Relaxed structures from a DFT study of Y on Hf's site in HfO2 (P42/nmc)

They can include metastable forms and reference structures, such as a clean host or a free molecule. Learned potentials proposed many of the starting structures, and made any amorphous part.

A periodic cell (Hf19O40Y, charge -1), relaxed in r2SCAN:
60
Lattice="3.5764 7.1528 -5.2019 3.5764 7.1528 5.2019 7.1528 -3.5764 -5.2019" pbc="T T T"
O 9.815 2.561 -8.105
O 8.099 4.515 -7.515
Hf 6.288 4.478 -6.477
Hf 9.845 4.48 -6.475
O 6.31 2.662 -5.515
O 9.79 2.697 -5.513
O 6.305 6.284 -5.475
O 9.789 6.271 -5.522
O 13.459 9.785 -5.493
O 8.055 8.071 -4.962
O 8.074 0.886 -4.898
O 4.603 4.467 -4.889
O 8.017 4.475 -4.897
O 11.507 8.064 -4.903
Hf 8.048 -0.928 -3.923
Hf 4.442 2.678 -3.886
Hf 8.048 2.68 -3.901
Hf 4.453 6.258 -3.908
Hf 8.047 6.29 -3.922
Hf 11.628 6.272 -3.897
Hf 8.067 9.828 -3.906
Hf 11.625 9.834 -3.907
O 6.262 -0.754 -2.922
O 6.253 2.649 -2.909
O 9.846 2.714 -2.91
O 9.833 6.122 -2.921
O 6.256 6.207 -2.89
O 6.267 9.885 -2.89
O 9.86 9.954 -2.903
O 2.661 2.69 -2.849
O 8.174 8.045 -2.435
O 4.347 8.051 -2.43
O 4.445 0.938 -2.333
O 8.071 0.946 -2.291
O 4.461 4.425 -2.288
O 8.03 4.416 -2.292
O 11.578 7.999 -2.314
O 8.064 11.671 -2.288
Hf 2.685 0.893 -1.302
Hf 6.254 0.918 -1.332
Hf 9.847 4.443 -1.332
Hf 2.663 4.459 -1.277
Hf 6.25 4.477 -1.328
Y 6.26 8.045 -1.304
Hf 9.832 8.032 -1.277
Hf 6.276 11.611 -1.327
O 2.641 2.654 -0.275
O 6.221 2.729 -0.29
O 9.888 6.242 -0.318
O 6.261 6.133 -0.171
O 6.261 9.955 -0.171
O 0.887 0.866 0.246
O 8.167 4.449 0.297
O 4.339 4.469 0.314
O 4.421 8.049 0.288
O 8.098 8.039 0.285
Hf 8.043 6.24 1.303
Hf 4.503 6.256 1.317
O 6.286 6.251 2.355
O 4.501 8.007 2.873

A periodic cell (Hf19O40Y, charge +1), relaxed in r2SCAN:
60
Lattice="3.5764 7.1528 -5.2019 3.5764 7.1528 5.2019 7.1528 -3.5764 -5.2019" pbc="T T T"
O 9.911 2.904 -8.069
O 7.908 4.487 -7.642
Hf 6.152 4.458 -6.533
Hf 9.514 4.517 -6.469
O 6.323 2.662 -5.566
O 9.757 2.721 -5.456
O 6.201 6.239 -5.501
O 9.713 6.322 -5.48
O 13.502 9.768 -5.498
O 8.062 0.945 -5.001
O 4.569 4.378 -4.988
O 7.995 4.506 -4.986
O 7.955 8.08 -5.011
O 11.56 8.119 -4.988
Hf 8.038 -0.815 -4.006
Hf 8.03 2.716 -3.954
Hf 4.495 6.138 -4.002
Hf 4.465 2.631 -3.918
Hf 8.099 6.322 -3.916
Hf 11.714 6.412 -3.877
Hf 8.034 9.805 -3.937
Hf 11.682 9.909 -3.916
O 9.846 9.908 -2.969
O 6.327 -1.144 -2.902
O 6.246 2.692 -2.922
O 9.776 2.694 -2.878
O 9.916 6.191 -2.924
O 6.225 6.316 -2.884
O 6.212 9.771 -2.88
O 2.723 2.613 -2.838
O 8.281 8.028 -2.524
O 4.504 0.792 -2.379
O 7.987 0.859 -2.399
O 4.445 4.507 -2.386
O 8.03 4.53 -2.381
O 11.722 8.086 -2.425
O 7.965 11.626 -2.381
Hf 6.243 4.509 -1.371
Hf 9.95 8.034 -1.353
Hf 2.699 0.878 -1.306
Hf 6.242 0.948 -1.304
Hf 9.82 4.449 -1.343
Y 6.528 8.021 -1.287
Hf 6.164 11.584 -1.337
Hf 2.732 4.51 -1.25
O 4.384 8.068 -1.091
O 9.982 6.255 -0.352
O 2.602 2.7 -0.307
O 6.195 2.741 -0.334
O 6.238 9.939 -0.152
O 6.3 6.112 -0.143
O 4.345 4.462 0.246
O 8.207 4.454 0.203
O 8.186 8.008 0.252
O 4.436 8.062 0.393
O 0.951 0.872 0.483
Hf 8.023 6.203 1.306
Hf 4.451 6.155 1.368
O 6.233 6.247 2.349
O 4.481 7.973 2.907

A periodic cell (Hf19O40Y, atomic moments summing to 0.9 μB), relaxed in r2SCAN:
60
Lattice="3.5764 7.1528 -5.2019 3.5764 7.1528 5.2019 7.1528 -3.5764 -5.2019" pbc="T T T"
O 9.805 2.536 -8.094
O 8.086 4.497 -7.554
Hf 6.274 4.496 -6.495
Hf 9.787 4.526 -6.466
O 6.373 2.673 -5.56
O 9.775 2.733 -5.526
O 6.227 6.301 -5.453
O 9.837 6.313 -5.504
O 13.529 9.796 -5.483
O 8.1 0.946 -4.95
O 8.033 8.076 -4.994
O 11.537 8.115 -4.96
O 4.617 4.39 -4.938
O 8.028 4.539 -4.947
O 4.439 8.03 -4.555
Hf 8.068 -0.757 -3.876
Hf 4.412 2.629 -3.891
Hf 8.034 2.753 -3.948
Hf 4.458 6.092 -3.881
Hf 8.041 6.319 -3.907
Hf 11.616 6.335 -3.947
Hf 8.063 9.843 -3.93
Hf 11.63 9.855 -3.9
O 6.256 -0.791 -2.897
O 2.633 2.604 -2.862
O 6.249 2.638 -2.938
O 9.812 2.718 -2.918
O 9.845 6.07 -2.928
O 6.255 6.187 -2.868
O 6.297 9.896 -2.873
O 9.844 9.962 -2.93
O 8.198 8.018 -2.464
O 4.482 0.934 -2.372
O 4.35 8.039 -2.373
O 11.572 7.986 -2.369
O 8.075 0.901 -2.342
O 4.429 4.413 -2.332
O 7.992 4.406 -2.337
O 8.068 11.706 -2.321
Hf 6.275 0.944 -1.351
Hf 2.764 0.898 -1.321
Hf 9.763 4.441 -1.344
Hf 2.626 4.493 -1.269
Hf 6.217 4.483 -1.343
Y 6.294 8.038 -1.286
Hf 9.848 8.03 -1.29
Hf 6.285 11.632 -1.337
O 2.569 2.646 -0.276
O 6.2 2.738 -0.31
O 9.949 6.239 -0.313
O 6.262 6.111 -0.162
O 6.252 9.971 -0.176
O 8.124 8.026 0.248
O 8.192 4.445 0.258
O 4.308 4.48 0.286
O 4.436 8.056 0.351
Hf 8.06 6.229 1.283
Hf 4.499 6.254 1.349
O 6.315 6.27 2.351
O 4.486 7.887 3.121

A periodic cell (Hf19O40Y, charge +1), relaxed in r2SCAN:
60
Lattice="3.5764 7.1528 -5.2019 3.5764 7.1528 5.2019 7.1528 -3.5764 -5.2019" pbc="T T T"
O 9.674 2.578 -7.992
O 8.043 4.465 -7.501
Hf 6.239 4.356 -6.493
Hf 9.838 4.404 -6.492
O 9.803 6.204 -5.464
O 6.258 6.282 -5.51
O 6.285 2.593 -5.445
O 9.849 2.662 -5.417
O 13.401 9.763 -5.426
O 8.084 8.01 -5.019
O 8.093 0.836 -4.882
O 4.581 4.445 -4.901
O 8.02 4.423 -4.912
O 11.533 7.993 -4.871
O 6.259 6.358 -4.022
Hf 8.041 -0.987 -3.908
Hf 4.585 2.63 -3.932
Hf 8.059 2.616 -3.913
Hf 4.171 6.237 -3.919
Hf 8.344 6.213 -3.926
Hf 7.979 9.728 -3.907
Hf 11.79 6.237 -3.814
Hf 11.505 9.768 -3.85
O 6.295 -0.906 -2.833
O 2.846 2.761 -2.76
O 6.303 2.756 -2.809
O 9.788 2.889 -2.845
O 9.995 6.149 -2.809
O 6.24 9.838 -2.818
O 9.751 9.883 -2.8
O 8.124 7.883 -2.463
O 4.542 0.899 -2.383
O 4.397 7.855 -2.429
O 8.075 0.957 -2.286
O 11.611 7.981 -2.261
O 8.004 11.729 -2.279
O 4.592 4.795 -2.247
O 7.932 4.834 -2.249
Hf 2.797 0.977 -1.353
Hf 6.29 0.846 -1.284
Hf 9.867 4.469 -1.312
Hf 9.813 7.945 -1.283
Hf 6.256 11.582 -1.264
Hf 6.278 4.384 -1.159
Hf 2.732 4.484 -1.244
Y 6.254 8.058 -1.218
O 2.682 2.638 -0.208
O 6.249 2.622 -0.193
O 9.798 6.232 -0.227
O 6.248 6.133 -0.126
O 6.285 9.933 -0.101
O 0.762 0.866 0.219
O 4.41 4.402 0.341
O 8.084 4.38 0.318
O 8.094 8.015 0.279
O 4.446 8.053 0.326
Hf 8.053 6.194 1.321
Hf 4.505 6.249 1.355
O 6.299 6.248 2.443
O 4.587 8.063 2.891

A periodic cell (Hf47O96Y, charge -1), relaxed in r2SCAN:
144
Lattice="0 -7.1528 10.4038 7.1528 -10.7293 0 7.1528 10.7293 0" pbc="T T T"
O 0.905 0.894 0.237
O 4.462 0.892 0.237
O 4.468 -6.252 0.285
O 8.035 -6.264 0.297
O 4.479 -2.677 0.291
O 8.055 -2.689 0.296
O 11.616 -2.689 0.297
O 8.056 0.894 0.297
O 11.615 0.894 0.297
O 4.482 4.465 0.297
O 8.051 4.479 0.285
O 8.043 8.054 0.292
Hf 8.031 -8.069 1.3
Hf 4.471 -4.462 1.303
Hf 8.053 -4.478 1.313
Hf 11.62 -4.478 1.314
Hf 0.88 -0.874 1.297
Hf 4.488 -0.877 1.296
Hf 8.06 -0.902 1.302
Hf 11.611 -0.902 1.301
Hf 4.486 2.659 1.298
Hf 8.056 2.695 1.293
Hf 11.616 2.695 1.293
Hf 8.048 6.269 1.303
O 6.237 -7.952 2.296
O 9.835 -8.001 2.297
O 2.683 -4.462 2.299
O 6.258 -4.471 2.304
O 9.836 -4.478 2.32
O 6.281 -0.988 2.296
O 13.391 -0.986 2.295
O 2.684 -0.939 2.293
O 9.836 -0.893 2.327
O 9.836 2.682 2.309
O 6.281 2.775 2.295
O 6.261 6.259 2.303
O 7.918 -9.835 2.773
O 4.601 0.894 2.774
O 4.451 -6.226 2.889
O 8.048 -6.236 2.908
O 0.896 -2.701 2.904
O 4.471 -2.705 2.904
O 8.068 -2.717 2.902
O 11.604 -2.717 2.901
O 8.042 0.893 2.885
O 11.629 0.894 2.885
O 4.47 4.49 2.908
O 8.068 4.503 2.888
Hf 6.243 -9.837 3.907
Hf 6.25 -6.259 3.896
Hf 9.835 -6.261 3.896
Hf 2.683 -6.24 3.906
Hf 2.684 -2.678 3.891
Hf 6.264 -2.682 3.9
Hf 9.836 -2.704 3.92
Hf 13.408 -2.683 3.899
Y 2.683 0.894 3.898
Hf 6.276 0.894 3.907
Hf 9.835 0.89 3.912
Hf 6.268 4.471 3.896
O 6.204 -11.618 4.899
O 6.205 -8.052 4.897
O 6.258 -4.471 4.905
O 9.837 -4.502 4.934
O 13.414 -4.471 4.904
O 2.681 -4.442 4.919
O 6.311 -0.889 4.9
O 9.837 -0.907 4.907
O 6.316 2.677 4.897
O 9.835 2.695 4.896
O 9.837 -7.933 5.035
O 2.682 -1.008 5.032
O 4.426 -9.836 5.5
O 7.984 -9.835 5.503
O 7.956 -6.258 5.508
O 11.718 -6.258 5.508
O 4.455 -6.246 5.484
O 0.801 -2.682 5.506
O 4.561 -2.682 5.505
O 8.062 -2.696 5.501
O 11.612 -2.695 5.5
O 4.534 0.895 5.503
O 8.094 0.892 5.5
O 8.06 4.483 5.484
Hf 8.066 -11.629 6.512
Hf 4.473 -8.039 6.488
Hf 8.07 -8.043 6.511
Hf 11.603 -8.042 6.512
Hf 0.887 -4.466 6.497
Hf 4.478 -4.466 6.497
Hf 8.043 -4.478 6.508
Hf 11.629 -4.478 6.506
Hf 4.45 -0.898 6.513
Hf 8.048 -0.9 6.499
Hf 11.625 -0.899 6.498
Hf 8.047 2.69 6.488
O 6.257 -11.628 7.508
O 2.684 -8.045 7.501
O 6.258 -8.042 7.505
O 2.682 -4.468 7.503
O 6.258 -4.471 7.518
O 9.836 -4.473 7.514
O 13.413 -4.472 7.518
O 6.261 -0.897 7.508
O 9.836 -0.903 7.511
O 6.263 2.687 7.505
O 9.834 -11.596 7.568
O 9.836 -8.068 7.57
O 8.055 -13.406 8.101
O 4.471 -9.836 8.094
O 8.045 -9.836 8.107
O 0.893 -6.26 8.067
O 4.472 -6.26 8.067
O 8.056 -6.263 8.1
O 11.616 -6.265 8.1
O 4.463 -2.677 8.1
O 8.044 -2.683 8.098
O 11.628 -2.684 8.098
O 4.474 0.897 8.107
O 8.049 0.894 8.093
Hf 6.262 -13.408 9.107
Hf 2.683 -9.828 9.103
Hf 6.256 -9.836 9.103
Hf 9.835 -9.845 9.119
Hf 2.682 -6.258 9.084
Hf 6.252 -6.261 9.087
Hf 9.836 -6.263 9.125
Hf 13.42 -6.261 9.087
Hf 2.683 -2.685 9.123
Hf 6.256 -2.679 9.106
Hf 9.836 -2.674 9.097
Hf 6.264 0.893 9.102
O 6.253 -15.208 10.108
O 6.259 -11.622 10.108
O 9.835 -11.635 10.143
O 9.836 -8.05 10.14
O 2.686 -8.042 10.098
O 6.266 -8.041 10.107
O 13.407 -8.041 10.107
O 2.681 -4.476 10.106
O 6.266 -4.478 10.108
O 9.836 -4.463 10.111
O 6.26 -0.892 10.109
O 9.836 -0.887 10.108

A periodic cell (Hf47O96Y, charge +1), relaxed in r2SCAN:
144
Lattice="0 -7.1528 10.4038 7.1528 -10.7293 0 7.1528 10.7293 0" pbc="T T T"
O 4.486 -2.687 0.245
O 0.845 0.902 0.175
O 4.521 0.904 0.171
O 4.437 -6.275 0.283
O 8.014 -6.273 0.311
O 8.036 -2.698 0.284
O 11.631 -2.704 0.284
O 8.071 0.877 0.312
O 11.599 0.878 0.314
O 4.491 4.458 0.305
O 8.081 4.453 0.279
O 8.022 8.038 0.257
O 2.69 -0.831 1.116
Hf 4.44 -4.495 1.243
Hf 8.103 6.23 1.248
Hf 8.046 -8.091 1.251
Hf 8.01 -4.47 1.347
Hf 11.685 -4.473 1.347
Hf 0.601 -0.886 1.252
Hf 4.781 -0.883 1.252
Hf 8.151 -0.923 1.27
Hf 11.541 -0.925 1.267
Hf 4.498 2.643 1.252
Hf 8.058 2.669 1.332
Hf 11.647 2.669 1.333
O 6.305 -8.01 2.324
O 9.845 -7.927 2.31
O 9.848 -4.508 2.285
O 2.695 -4.354 2.336
O 6.158 -4.255 2.287
O 6.241 2.718 2.32
O 9.85 2.774 2.324
O 6.379 6.464 2.294
O 6.452 -0.927 2.363
O 9.847 -0.885 2.376
O 13.239 -0.928 2.366
O 7.989 -9.962 2.735
O 4.553 0.771 2.731
O 4.485 -6.208 2.874
O 7.995 -6.105 2.929
O 8.09 -2.769 2.913
O 11.604 -2.769 2.915
O 1.016 -2.299 2.904
O 4.369 -2.294 2.9
O 8.084 0.996 2.915
O 11.616 0.998 2.914
O 8.063 4.523 2.873
O 4.549 4.613 2.923
Hf 9.849 -6.188 3.802
Hf 6.269 -9.839 3.889
Hf 2.699 -6.302 3.893
Hf 6.237 -2.659 3.872
Hf 9.844 -2.718 3.931
Hf 13.454 -2.663 3.873
Hf 6.275 0.892 3.887
Hf 6.234 -6.276 3.97
Hf 2.693 -2.73 4.012
Hf 9.851 0.87 3.965
Y 2.695 1.041 3.959
Hf 6.311 4.457 3.967
O 6.298 -11.608 4.93
O 6.191 -8.079 4.92
O 2.696 -4.519 4.945
O 6.159 -4.437 4.89
O 13.528 -4.438 4.9
O 2.692 -0.922 4.937
O 6.246 -0.875 4.927
O 9.84 -0.942 4.939
O 6.339 2.653 4.92
O 9.846 -4.508 4.964
O 9.85 2.676 4.952
O 9.846 -7.799 5.053
O 4.44 -9.869 5.503
O 8.027 -9.769 5.489
O 4.486 -6.285 5.481
O 7.857 -6.228 5.542
O 11.834 -6.226 5.537
O 0.936 -2.689 5.492
O 4.461 -2.685 5.487
O 8.018 -2.7 5.488
O 11.678 -2.697 5.488
O 8.103 0.866 5.505
O 4.518 0.959 5.487
O 8.057 4.444 5.479
Hf 8.093 -11.588 6.453
Hf 4.5 -8.071 6.504
Hf 8.086 -7.998 6.541
Hf 11.636 -7.998 6.538
Hf 0.899 -4.487 6.483
Hf 4.516 -4.486 6.479
Hf 8.074 -4.464 6.519
Hf 11.65 -4.46 6.52
Hf 4.48 -0.859 6.456
Hf 8.056 -0.918 6.51
Hf 11.675 -0.917 6.514
Hf 8.064 2.661 6.508
O 6.311 -11.633 7.519
O 9.861 -11.606 7.523
O 6.275 -8.034 7.543
O 2.708 -4.519 7.515
O 6.29 -4.473 7.527
O 13.429 -4.478 7.532
O 9.86 -4.447 7.543
O 6.261 -0.898 7.518
O 9.862 -0.855 7.528
O 6.289 2.696 7.542
O 2.706 -8.064 7.588
O 9.859 -8.068 7.581
O 0.911 -6.242 8.034
O 4.504 -6.243 8.03
O 8.089 -13.448 8.094
O 4.515 -9.861 8.072
O 8.071 -9.84 8.086
O 8.089 -6.262 8.111
O 11.625 -6.265 8.112
O 4.48 -2.711 8.088
O 8.07 -2.665 8.09
O 11.649 -2.666 8.092
O 4.497 0.889 8.088
O 8.056 0.872 8.081
Hf 2.717 -9.947 9.032
Hf 2.712 -6.133 8.992
Hf 6.31 -13.427 9.096
Hf 6.293 -9.881 9.097
Hf 9.863 -9.877 9.084
Hf 9.858 -6.279 9.14
Hf 6.266 -6.249 9.074
Hf 13.45 -6.247 9.072
Hf 2.713 -2.651 9.11
Hf 6.265 -2.698 9.092
Hf 9.862 -2.75 9.112
Hf 6.282 0.848 9.101
O 2.682 -8.026 10.038
O 6.225 -15.207 10.12
O 6.255 -11.654 10.116
O 9.833 -11.634 10.122
O 6.283 -8.054 10.139
O 13.393 -8.053 10.142
O 2.683 -4.458 10.122
O 6.296 -4.475 10.119
O 9.836 -4.5 10.138
O 6.265 -0.928 10.119
O 9.837 -0.926 10.119
O 9.84 -8.082 10.157

A periodic cell (Hf47O96Y, atomic moments summing to 0.9 μB), relaxed in r2SCAN:
144
Lattice="0 -7.1528 10.4038 7.1528 -10.7293 0 7.1528 10.7293 0" pbc="T T T"
O 4.433 0.893 0.229
O 4.528 -6.282 0.293
O 8.043 -6.186 0.282
O 4.453 -2.665 0.291
O 8.07 -2.667 0.276
O 11.654 -2.691 0.3
O 8.064 0.887 0.286
O 11.691 0.881 0.293
O 4.44 4.432 0.298
O 8.078 4.444 0.303
O 8.071 7.948 0.283
O 8.011 -9.854 0.619
Hf 8.044 -7.922 1.338
Hf 4.475 -4.473 1.295
Hf 11.627 -4.492 1.313
Hf 8.064 -4.417 1.323
Hf 0.892 -1.05 1.345
Hf 4.497 -0.883 1.302
Hf 8.07 -0.899 1.314
Hf 11.622 -0.918 1.315
Hf 4.505 2.653 1.324
Hf 8.065 2.668 1.317
Hf 11.623 2.679 1.311
Hf 8.053 6.192 1.339
O 6.232 -7.971 2.327
O 9.864 -7.993 2.323
O 2.687 -4.463 2.312
O 6.276 -4.497 2.307
O 9.838 -4.506 2.324
O 2.714 -0.972 2.326
O 6.29 -1.005 2.297
O 13.386 -1 2.328
O 9.842 -0.906 2.33
O 9.841 2.668 2.322
O 6.294 2.762 2.316
O 6.271 6.258 2.319
O 7.926 -9.849 2.821
O 4.622 0.883 2.77
O 8.056 -6.293 2.898
O 4.448 -6.226 2.893
O 0.903 -2.671 2.907
O 4.493 -2.732 2.902
O 8.079 -2.729 2.892
O 11.603 -2.736 2.902
O 8.043 0.88 2.882
O 11.615 0.885 2.881
O 4.494 4.488 2.912
O 8.073 4.499 2.946
Hf 6.196 -9.835 3.931
Hf 6.251 -6.257 3.896
Hf 9.857 -6.273 3.902
Hf 2.705 -6.233 3.943
Hf 2.714 -2.676 3.896
Hf 6.276 -2.686 3.905
Hf 9.847 -2.708 3.931
Hf 13.402 -2.682 3.918
Y 2.72 0.884 3.903
Hf 6.284 0.894 3.929
Hf 9.827 0.896 3.926
Hf 6.264 4.467 3.938
O 6.178 -11.619 4.914
O 6.199 -8.047 4.913
O 6.27 -4.474 4.91
O 9.837 -4.506 4.936
O 13.417 -4.474 4.926
O 2.66 -4.432 4.939
O 6.32 -0.895 4.906
O 9.847 -0.907 4.915
O 6.312 2.669 4.923
O 9.844 2.692 4.914
O 9.841 -7.948 5.043
O 2.684 -1.012 5.051
O 4.443 -9.834 5.492
O 7.976 -9.844 5.476
O 7.968 -6.265 5.498
O 11.704 -6.265 5.505
O 4.449 -6.237 5.48
O 0.785 -2.674 5.51
O 4.557 -2.684 5.499
O 8.071 -2.696 5.499
O 11.611 -2.703 5.501
O 4.535 0.884 5.504
O 8.102 0.891 5.507
O 8.058 4.475 5.612
Hf 8.071 -11.622 6.519
Hf 8.071 -8.051 6.494
Hf 4.483 -8.035 6.489
Hf 11.603 -8.049 6.519
Hf 4.485 -4.46 6.505
Hf 8.05 -4.482 6.494
Hf 11.637 -4.481 6.514
Hf 0.886 -4.428 6.53
Hf 4.449 -0.904 6.522
Hf 8.052 -0.908 6.507
Hf 11.632 -0.901 6.5
Hf 8.046 2.662 6.551
O 6.26 -11.649 7.517
O 6.272 -8.073 7.51
O 2.706 -8.023 7.521
O 2.694 -4.529 7.521
O 6.272 -4.461 7.523
O 9.834 -4.472 7.52
O 13.412 -4.539 7.539
O 6.263 -0.911 7.519
O 9.84 -0.92 7.518
O 6.247 2.689 7.531
O 9.835 -11.622 7.58
O 9.825 -8.099 7.571
O 8.06 -13.446 8.099
O 8.047 -9.872 8.091
O 4.466 -9.847 8.088
O 4.525 -6.271 8.05
O 8.061 -6.273 8.085
O 11.586 -6.287 8.09
O 4.455 -2.707 8.099
O 8.051 -2.688 8.109
O 11.643 -2.718 8.096
O 4.477 0.879 8.106
O 8.054 0.895 8.099
O 0.896 -6.316 8.33
Hf 6.264 -13.401 9.127
Hf 2.69 -9.854 9.126
Hf 6.249 -9.828 9.084
Hf 9.837 -9.84 9.112
Hf 2.775 -6.269 9.088
Hf 6.284 -6.267 9.094
Hf 9.821 -6.271 9.12
Hf 13.342 -6.275 9.13
Hf 2.68 -2.684 9.146
Hf 6.253 -2.704 9.095
Hf 9.852 -2.701 9.09
Hf 6.259 0.863 9.117
O 6.343 -15.207 10.127
O 6.236 -11.597 10.11
O 9.867 -11.619 10.146
O 13.486 -8.079 10.134
O 2.615 -8.048 10.127
O 6.256 -8.039 10.113
O 9.869 -8.045 10.145
O 2.578 -4.495 10.125
O 6.264 -4.491 10.123
O 9.876 -4.489 10.124
O 6.236 -0.936 10.121
O 9.908 -0.928 10.111

A periodic cell (Hf19O40Y, charge +1), relaxed in HSE06:
60
Lattice="3.5764 7.1528 -5.2019 3.5764 7.1528 5.2019 7.1528 -3.5764 -5.2019" pbc="T T T"
O 9.678 2.587 -7.97
O 8.042 4.462 -7.52
Hf 6.242 4.36 -6.498
Hf 9.84 4.41 -6.492
O 6.256 6.283 -5.481
O 6.286 2.596 -5.426
O 9.854 2.665 -5.398
O 9.815 6.203 -5.444
O 13.389 9.761 -5.408
O 8.084 8.01 -5.035
O 8.098 0.839 -4.899
O 4.576 4.445 -4.921
O 8.021 4.423 -4.931
O 11.535 7.996 -4.888
O 6.257 6.36 -4.041
Hf 8.044 -0.986 -3.905
Hf 4.581 2.629 -3.933
Hf 8.06 2.615 -3.911
Hf 4.169 6.236 -3.915
Hf 8.344 6.212 -3.923
Hf 7.979 9.728 -3.904
Hf 11.785 6.238 -3.817
Hf 11.507 9.771 -3.848
O 6.3 -0.91 -2.812
O 6.301 2.753 -2.79
O 9.787 2.884 -2.827
O 9.989 6.154 -2.787
O 6.242 9.838 -2.798
O 9.752 9.871 -2.782
O 2.843 2.764 -2.744
O 8.112 7.881 -2.471
O 4.541 0.898 -2.402
O 4.408 7.857 -2.439
O 8.077 0.954 -2.305
O 4.591 4.793 -2.262
O 7.929 4.825 -2.265
O 11.612 7.985 -2.28
O 8.006 11.725 -2.298
Hf 2.794 0.969 -1.36
Hf 6.294 0.842 -1.283
Hf 9.862 4.466 -1.305
Hf 9.811 7.952 -1.285
Hf 6.259 11.579 -1.267
Hf 6.274 4.377 -1.157
Hf 2.729 4.481 -1.238
Y 6.251 8.07 -1.212
O 2.678 2.629 -0.19
O 6.248 2.621 -0.174
O 9.802 6.238 -0.205
O 6.25 6.141 -0.125
O 6.289 9.929 -0.086
O 0.765 0.865 0.204
O 4.41 4.401 0.323
O 8.084 4.383 0.299
O 8.091 8.017 0.262
O 4.449 8.053 0.307
Hf 8.055 6.195 1.323
Hf 4.504 6.249 1.353
O 6.299 6.249 2.453
O 4.583 8.063 2.869

A periodic cell (Hf19O40Y, net moment 1 μB), relaxed in HSE06:
60
Lattice="3.5764 7.1528 -5.2019 3.5764 7.1528 5.2019 7.1528 -3.5764 -5.2019" pbc="T T T"
O 9.803 2.534 -8.073
O 8.098 4.494 -7.575
Hf 6.276 4.496 -6.5
Hf 9.803 4.525 -6.47
O 6.367 2.671 -5.541
O 9.778 2.737 -5.507
O 9.839 6.31 -5.485
O 13.532 9.792 -5.47
O 6.216 6.3 -5.435
O 8.092 0.948 -4.967
O 4.609 4.387 -4.958
O 8.031 4.543 -4.972
O 8.037 8.077 -5.012
O 11.546 8.113 -4.98
O 4.43 8.03 -4.531
Hf 8.034 2.758 -3.951
Hf 8.071 -0.75 -3.869
Hf 4.414 2.624 -3.893
Hf 4.459 6.084 -3.876
Hf 8.036 6.323 -3.906
Hf 11.618 6.333 -3.944
Hf 8.064 9.844 -3.927
Hf 11.632 9.851 -3.9
O 6.255 -0.787 -2.875
O 6.25 2.641 -2.92
O 9.812 2.714 -2.901
O 9.839 6.077 -2.912
O 6.301 9.894 -2.851
O 9.846 9.955 -2.912
O 2.638 2.612 -2.844
O 6.255 6.19 -2.844
O 8.177 8.02 -2.472
O 4.48 0.933 -2.389
O 8.079 0.9 -2.359
O 7.992 4.409 -2.359
O 4.364 8.038 -2.408
O 11.565 7.987 -2.383
O 4.437 4.412 -2.35
O 8.069 11.705 -2.339
Hf 6.277 0.943 -1.352
Hf 2.766 0.898 -1.324
Hf 9.761 4.442 -1.348
Hf 2.626 4.491 -1.269
Hf 6.223 4.488 -1.339
Y 6.285 8.039 -1.293
Hf 9.839 8.031 -1.291
Hf 6.29 11.624 -1.335
O 2.565 2.644 -0.258
O 6.2 2.739 -0.291
O 9.946 6.242 -0.297
O 6.261 6.127 -0.151
O 6.25 9.952 -0.166
O 8.175 4.442 0.234
O 8.114 8.025 0.227
O 4.312 4.481 0.266
O 4.443 8.057 0.331
Hf 8.064 6.226 1.279
Hf 4.503 6.258 1.353
O 6.322 6.269 2.368
O 4.487 7.893 3.099

A periodic cell (Hf19O40Y, charge -1), relaxed in HSE06:
60
Lattice="3.5764 7.1528 -5.2019 3.5764 7.1528 5.2019 7.1528 -3.5764 -5.2019" pbc="T T T"
O 9.816 2.564 -8.086
O 8.102 4.512 -7.536
Hf 6.291 4.478 -6.476
Hf 9.846 4.479 -6.473
O 6.308 2.662 -5.496
O 9.79 2.698 -5.496
O 6.303 6.284 -5.458
O 9.794 6.269 -5.501
O 13.455 9.783 -5.473
O 8.056 8.072 -4.975
O 8.074 0.885 -4.916
O 4.6 4.465 -4.909
O 8.019 4.477 -4.916
O 11.509 8.065 -4.923
Hf 8.047 -0.93 -3.926
Hf 4.439 2.676 -3.887
Hf 8.05 2.681 -3.905
Hf 4.455 6.257 -3.908
Hf 8.048 6.291 -3.926
Hf 11.628 6.273 -3.901
Hf 8.066 9.829 -3.909
Hf 11.623 9.833 -3.907
O 6.264 -0.759 -2.901
O 6.252 2.651 -2.89
O 9.847 2.714 -2.889
O 9.833 6.126 -2.899
O 6.256 6.213 -2.868
O 6.266 9.879 -2.868
O 9.857 9.952 -2.883
O 2.659 2.691 -2.832
O 4.444 0.936 -2.35
O 4.353 8.049 -2.444
O 8.169 8.045 -2.446
O 8.07 0.947 -2.311
O 4.461 4.427 -2.308
O 8.03 4.417 -2.311
O 11.574 8.002 -2.332
O 8.062 11.667 -2.308
Hf 2.687 0.892 -1.3
Hf 6.252 0.917 -1.329
Hf 9.847 4.442 -1.329
Hf 2.659 4.46 -1.274
Hf 6.25 4.478 -1.326
Y 6.261 8.044 -1.299
Hf 9.831 8.034 -1.272
Hf 6.273 11.612 -1.325
O 2.641 2.653 -0.255
O 6.223 2.731 -0.273
O 9.883 6.243 -0.3
O 6.261 6.137 -0.159
O 6.262 9.952 -0.161
O 0.888 0.864 0.229
O 8.165 4.449 0.279
O 4.342 4.469 0.294
O 8.093 8.039 0.263
O 4.428 8.051 0.266
Hf 8.045 6.242 1.301
Hf 4.504 6.257 1.312
O 6.285 6.249 2.37
O 4.503 8.007 2.853
